Crystal record: Li2Ga2S3O (Pc)

Li2Ga2S3O was derived from LiGaO2 (Pna21) by replacing 75% of the O by S in an ordered pattern.

How was it computed?
Structure relaxed by PBEsol in the program VASP. Also run on that structure: the hybrid HSE06@PBE (GPAW). Relaxed separately: the machine-learned potential SevenNet-0.

Computing times, on virtual CPUs of a shared server
Method | k-points | One run
PBEsol (VASP) | 5×4×5 | not given
r2SCAN (GPAW) | 5×4×5 | 32 min on 8 CPUs
HSE06@PBE (GPAW) | 3×2×3 | 3 min on 4 CPUs
SevenNet-0 | n/a | under 1 s on 1 CPU
One run is the wall time to compute the 16-atom cell from scratch, at fixed geometry with those k-points, plus any analysis of its bands, orbitals and charges, which differs between methods.

Where are the atoms?
data_Li2Ga2S3O
_symmetry_space_group_name_H-M 'Pc'
_symmetry_Int_Tables_number 7
_cell_length_a 5.821
_cell_length_b 6.37
_cell_length_c 9.232
_cell_angle_alpha 90
_cell_angle_beta 126.66
_cell_angle_gamma 90
loop_
_atom_site_label
_atom_site_fract_x
_atom_site_fract_y
_atom_site_fract_z
Li1 0.1043 0.0946 0.1246
Li2 0.314 0.6882 0.3372
S1 0.2685 0.3173 0.378
O1 0.9751 0.1946 0.6083
S2 0.7761 0.6586 0.3828
S3 0.5392 0.1434 0.1425
Ga1 0.6721 0.1872 0.6299
Ga2 0.8971 0.3157 0.3968

What is known of its stability?
At 0 K, SevenNet-0 finds no imaginary vibration in a supercell of 64 atoms. Its PBEsol energy of mixing from LiGaO2 and LiGaS2 in the Pna21 structure is +26 meV/atom.

What does the calculation predict?
Band gap (eV): PBEsol gives 2.91, HSE06@PBE gives 4.09
Volume per atom (Å³): PBEsol gives 17.16, SevenNet-0 gives 17.95
Bulk modulus (GPa): SevenNet-0 gives 39
Harmonic-mean electron mass (m_e): PBEsol gives 0.353

In PBEsol the gap is indirect; the valence edge is mainly S p; the conduction edge is mainly Ga s, S s and S p.